Relaxed structures: TiTa2NbC4

One point defect at a time was put into TiTa2NbC4: C vacancy (next to 1 Nb, 4 Ta and 1 Ti); Ti-on-Ta antisite; Nb-on-Ta antisite. The perfect cell has 32 atoms. Its lattice was held, and the atoms relaxed.

TiTa2NbC4 (P4/mmm), relaxed in r2SCAN+SOC:
{"group": "P4/mmm", "cell": {"a": 3.141, "c": 8.854}, "sites": [["C", "1c", 0.5, 0.5, 0], ["C", "1d", 0.5, 0.5, 0.5], ["C", "2g", 0, 0, 0.2547], ["Nb", "1a", 0, 0, 0], ["Ta", "2h", 0.5, 0.5, 0.2557], ["Ti", "1b", 0, 0, 0.5]]}

A neutral C vacancy (next to 1 Nb, 4 Ta and 1 Ti) in TiTa2NbC4 (P4/mmm), 32-atom cell, relaxed in r2SCAN:
{"group": "I4mm", "cell": {"a": 6.284, "c": 17.708}, "sites": [["C", "2a", 0, 0, 0.3715], ["C", "2a", 0, 0, 0.6278], ["C", "2a", 0, 0, 0.8735], ["C", "4b", 0, 0.5, 0.1277], ["C", "4b", 0, 0.5, 0.3731], ["C", "8c", 0.2482, 0.2482, 0.2499], ["C", "8c", 0.2493, 0.2493, 0], ["Nb", "2a", 0, 0, 0.4974], ["Nb", "2a", 0, 0, 0.9971], ["Nb", "4b", 0, 0.5, 0.0037], ["Ta", "8c", 0.2418, 0.2418, 0.6269], ["Ta", "8c", 0.2493, 0.2493, 0.8722], ["Ti", "2a", 0, 0, 0.2542], ["Ti", "2a", 0, 0, 0.7519], ["Ti", "4b", 0, 0.5, 0.2471]]}

A neutral C vacancy (next to 1 Nb, 4 Ta and 1 Ti) in TiTa2NbC4 (P4/mmm), 32-atom cell, relaxed in PBEsol:
{"group": "I4mm", "cell": {"a": 6.246, "c": 17.599}, "sites": [["C", "2a", 0, 0, 0.3718], ["C", "2a", 0, 0, 0.6277], ["C", "2a", 0, 0, 0.8735], ["C", "4b", 0, 0.5, 0.1276], ["C", "4b", 0, 0.5, 0.3731], ["C", "8c", 0.2481, 0.2481, 0.2498], ["C", "8c", 0.2491, 0.2491, 0.0001], ["Nb", "2a", 0, 0, 0.4978], ["Nb", "2a", 0, 0, 0.9969], ["Nb", "4b", 0, 0.5, 0.003], ["Ta", "8c", 0.242, 0.242, 0.6267], ["Ta", "8c", 0.2494, 0.2494, 0.8726], ["Ti", "2a", 0, 0, 0.2541], ["Ti", "2a", 0, 0, 0.7517], ["Ti", "4b", 0, 0.5, 0.2476]]}

A neutral C vacancy (next to 1 Nb, 4 Ta and 1 Ti) in TiTa2NbC4 (P4/mmm), 32-atom cell, relaxed in r2SCAN+SOC:
{"group": "I4mm", "cell": {"a": 6.282, "c": 17.708}, "sites": [["C", "2a", 0, 0, 0.3715], ["C", "2a", 0, 0, 0.6278], ["C", "2a", 0, 0, 0.8735], ["C", "4b", 0, 0.5, 0.1277], ["C", "4b", 0, 0.5, 0.3732], ["C", "8c", 0.2483, 0.2483, 0.2498], ["C", "8c", 0.2493, 0.2493, 0], ["Nb", "2a", 0, 0, 0.4973], ["Nb", "2a", 0, 0, 0.9971], ["Nb", "4b", 0, 0.5, 0.0037], ["Ta", "8c", 0.2418, 0.2418, 0.6269], ["Ta", "8c", 0.2493, 0.2493, 0.8722], ["Ti", "2a", 0, 0, 0.2542], ["Ti", "2a", 0, 0, 0.752], ["Ti", "4b", 0, 0.5, 0.2471]]}

A neutral Ti-on-Ta antisite in TiTa2NbC4 (P4/mmm), 32-atom cell, relaxed in r2SCAN:
{"group": "I4mm", "cell": {"a": 6.284, "c": 17.708}, "sites": [["C", "2a", 0, 0, 0.2508], ["C", "2a", 0, 0, 0.4995], ["C", "2a", 0, 0, 0.7502], ["C", "2a", 0, 0, 0.9998], ["C", "4b", 0, 0.5, 0.0001], ["C", "4b", 0, 0.5, 0.2499], ["C", "8c", 0.2489, 0.2489, 0.3772], ["C", "8c", 0.2499, 0.2499, 0.1228], ["Nb", "8c", 0.2488, 0.2488, 0.2512], ["Ta", "2a", 0, 0, 0.1215], ["Ta", "2a", 0, 0, 0.6224], ["Ta", "2a", 0, 0, 0.8778], ["Ta", "4b", 0, 0.5, 0.1218], ["Ta", "4b", 0, 0.5, 0.3776], ["Ti", "2a", 0, 0, 0.378], ["Ti", "8c", 0.2487, 0.2487, 0.4991]]}

A neutral Ti-on-Ta antisite in TiTa2NbC4 (P4/mmm), 32-atom cell, relaxed in PBEsol:
{"group": "I4mm", "cell": {"a": 6.246, "c": 17.599}, "sites": [["C", "2a", 0, 0, 0.251], ["C", "2a", 0, 0, 0.4992], ["C", "2a", 0, 0, 0.7502], ["C", "2a", 0, 0, 0.9998], ["C", "4b", 0, 0.5, 0.0001], ["C", "4b", 0, 0.5, 0.2499], ["C", "8c", 0.2485, 0.2485, 0.3772], ["C", "8c", 0.25, 0.25, 0.1228], ["Nb", "8c", 0.2489, 0.2489, 0.251], ["Ta", "2a", 0, 0, 0.122], ["Ta", "2a", 0, 0, 0.6226], ["Ta", "2a", 0, 0, 0.8775], ["Ta", "4b", 0, 0.5, 0.1222], ["Ta", "4b", 0, 0.5, 0.3774], ["Ti", "2a", 0, 0, 0.3776], ["Ti", "8c", 0.2489, 0.2489, 0.4992]]}

A neutral Ti-on-Ta antisite in TiTa2NbC4 (P4/mmm), 32-atom cell, relaxed in r2SCAN+SOC:
{"group": "I4mm", "cell": {"a": 6.282, "c": 17.708}, "sites": [["C", "2a", 0, 0, 0.2508], ["C", "2a", 0, 0, 0.4996], ["C", "2a", 0, 0, 0.7502], ["C", "2a", 0, 0, 0.9998], ["C", "4b", 0, 0.5, 0.0001], ["C", "4b", 0, 0.5, 0.2499], ["C", "8c", 0.2489, 0.2489, 0.3772], ["C", "8c", 0.25, 0.25, 0.1228], ["Nb", "8c", 0.2487, 0.2487, 0.2512], ["Ta", "2a", 0, 0, 0.1214], ["Ta", "2a", 0, 0, 0.6224], ["Ta", "2a", 0, 0, 0.8778], ["Ta", "4b", 0, 0.5, 0.1218], ["Ta", "4b", 0, 0.5, 0.3776], ["Ti", "2a", 0, 0, 0.378], ["Ti", "8c", 0.2487, 0.2487, 0.499]]}

A neutral Nb-on-Ta antisite in TiTa2NbC4 (P4/mmm), 32-atom cell, relaxed in r2SCAN:
{"group": "I4mm", "cell": {"a": 6.284, "c": 17.708}, "sites": [["C", "2a", 0, 0, 0.0001], ["C", "2a", 0, 0, 0.249], ["C", "2a", 0, 0, 0.5006], ["C", "2a", 0, 0, 0.7499], ["C", "4b", 0, 0.5, 0], ["C", "4b", 0, 0.5, 0.2501], ["C", "8c", 0.2486, 0.2486, 0.8774], ["C", "8c", 0.25, 0.25, 0.6227], ["Nb", "2a", 0, 0, 0.3776], ["Nb", "8c", 0.2491, 0.2491, 0.2504], ["Ta", "2a", 0, 0, 0.1218], ["Ta", "2a", 0, 0, 0.6221], ["Ta", "2a", 0, 0, 0.8779], ["Ta", "4b", 0, 0.5, 0.1222], ["Ta", "4b", 0, 0.5, 0.3778], ["Ti", "8c", 0.2495, 0.2495, 0.4998]]}

A neutral Nb-on-Ta antisite in TiTa2NbC4 (P4/mmm), 32-atom cell, relaxed in PBEsol:
{"group": "I4mm", "cell": {"a": 6.246, "c": 17.599}, "sites": [["C", "2a", 0, 0, 0.0001], ["C", "2a", 0, 0, 0.2493], ["C", "2a", 0, 0, 0.5004], ["C", "2a", 0, 0, 0.7499], ["C", "4b", 0, 0.5, 0], ["C", "4b", 0, 0.5, 0.2501], ["C", "8c", 0.2489, 0.2489, 0.8774], ["C", "8c", 0.25, 0.25, 0.6227], ["Nb", "2a", 0, 0, 0.3773], ["Nb", "8c", 0.2493, 0.2493, 0.2503], ["Ta", "2a", 0, 0, 0.1222], ["Ta", "2a", 0, 0, 0.6224], ["Ta", "2a", 0, 0, 0.8776], ["Ta", "4b", 0, 0.5, 0.1225], ["Ta", "4b", 0, 0.5, 0.3775], ["Ti", "8c", 0.2496, 0.2496, 0.4998]]}

A neutral Nb-on-Ta antisite in TiTa2NbC4 (P4/mmm), 32-atom cell, relaxed in r2SCAN+SOC:
{"group": "I4mm", "cell": {"a": 6.282, "c": 17.708}, "sites": [["C", "2a", 0, 0, 0.0001], ["C", "2a", 0, 0, 0.249], ["C", "2a", 0, 0, 0.5006], ["C", "2a", 0, 0, 0.7499], ["C", "4b", 0, 0.5, 0], ["C", "4b", 0, 0.5, 0.2501], ["C", "8c", 0.2485, 0.2485, 0.8774], ["C", "8c", 0.25, 0.25, 0.6227], ["Nb", "2a", 0, 0, 0.3775], ["Nb", "8c", 0.2491, 0.2491, 0.2504], ["Ta", "2a", 0, 0, 0.1219], ["Ta", "2a", 0, 0, 0.6221], ["Ta", "2a", 0, 0, 0.8779], ["Ta", "4b", 0, 0.5, 0.1222], ["Ta", "4b", 0, 0.5, 0.3778], ["Ti", "8c", 0.2495, 0.2495, 0.4998]]}
